Ga5AlBi6 (Cm)

Ga5AlBi6 was modelled from Ga5AlN6 (Cm; itself made from GaN by substitution) by replacing N by Bi.

PBE: plane-wave DFT (VASP), gave the structure
PET-OMat-S: machine-learned potential, relaxed for itself
r2SCAN: meta-GGA DFT (VASP), relaxed for itself

Computing times, on virtual CPUs of a shared server
Method | k-points | One run
PBE (VASP) | 6×6×3 | 2.7 min on 12 CPUs
r2SCAN (VASP) | 6×6×3 | 3.1 min on 16 CPUs
PET-OMat-S | n/a | under 1 s on 1 CPU
One run is the wall time to compute the 12-atom cell from scratch, at fixed geometry with those k-points, plus any analysis of its bands, orbitals and charges, which differs between methods.

Monoclinic, Cm (No. 8), with a = 16.882 Å, b = 4.561 Å, c = 10.847 Å, β = 105.8°
Bi 2a (0.2641, 0, 0.4036), 2a (0.9855, 0, 0.3466), 2a (0.9308, 0, 0.7368), 2a (0.6524, 0, 0.6800), 2a (0.5980, 0, 0.0703), 2a (0.3191, 0, 0.0128)
Al 2a (0.7224, 0, 0.9440)
Ga 2a (0.3885, 0, 0.2773), 2a (0.7779, 0, 0.5559), 2a (0.0553, 0, 0.6106), 2a (0.4449, 0, 0.8894), 2a (0.1110, 0, 0.2227)

Property | Method and value
Formation energy (eV/atom) | PBE gives 0.038, PET-OMat-S gives 0.059
Volume per atom (Å³) | PBE gives 33.49, PET-OMat-S gives 33.89, r2SCAN gives 32.29
Bulk modulus (GPa) | PET-OMat-S gives 36

It has no band gap in PBE.

At 0 K, PET-OMat-S finds no imaginary vibration in a supercell of 48 atoms. In PBE it is unstable against its elements.